Relaxed structures: HfRh3

In HfRh3, every Hf atom was replaced by Ti or Ta. Each began in the structure of HfRh3, and the atoms and the lattice relaxed within its symmetry.

TaRh3 (Pm-3m), relaxed in LAK (VASP):
{"group": "Pm-3m", "cell": {"a": 3.926}, "sites": [["Rh", "3c", 0, 0.5, 0.5], ["Ta", "1a", 0, 0, 0]]}

TiRh3 (Pm-3m), held on the lattice of HfRh3, relaxed in LAK (VASP):
{"group": "Pm-3m", "cell": {"a": 3.976}, "sites": [["Rh", "3c", 0, 0.5, 0.5], ["Ti", "1a", 0, 0, 0]]}

TiRh3 (Pm-3m), held on the lattice of HfRh3, relaxed in PBE (SIESTA):
{"group": "Pm-3m", "cell": {"a": 3.949}, "sites": [["Rh", "3c", 0, 0.5, 0.5], ["Ti", "1a", 0, 0, 0]]}
